Relaxed structures: AgZn

In AgZn, every Zn atom was replaced by Li, Mg or Sc. Each began in the structure of AgZn, and the atoms and the lattice relaxed within its symmetry.

AgZn (Pm-3m), unstable to distortion according to a learned potential, relaxed in AM05 (VASP):
{"group": "Pm-3m", "cell": {"a": 3.119}, "sites": [["Ag", "1a", 0, 0, 0], ["Zn", "1b", 0.5, 0.5, 0.5]]}

AgLi (Pm-3m), relaxed in AM05 (VASP):
{"group": "Pm-3m", "cell": {"a": 3.115}, "sites": [["Ag", "1a", 0, 0, 0], ["Li", "1b", 0.5, 0.5, 0.5]]}

AgMg (Pm-3m), relaxed in AM05 (VASP):
{"group": "Pm-3m", "cell": {"a": 3.289}, "sites": [["Ag", "1a", 0, 0, 0], ["Mg", "1b", 0.5, 0.5, 0.5]]}

AgLi (Pm-3m), held on the lattice of AgZn, relaxed in PBEsol (Quantum ESPRESSO):
{"group": "Pm-3m", "cell": {"a": 3.116}, "sites": [["Ag", "1a", 0, 0, 0], ["Li", "1b", 0.5, 0.5, 0.5]]}

AgLi (Pm-3m), held on the lattice of AgZn, relaxed in AM05 (VASP):
{"group": "Pm-3m", "cell": {"a": 3.119}, "sites": [["Ag", "1a", 0, 0, 0], ["Li", "1b", 0.5, 0.5, 0.5]]}

AgLi (Pm-3m), held on the lattice of AgZn, relaxed in r2SCAN (VASP):
{"group": "Pm-3m", "cell": {"a": 3.146}, "sites": [["Ag", "1a", 0, 0, 0], ["Li", "1b", 0.5, 0.5, 0.5]]}
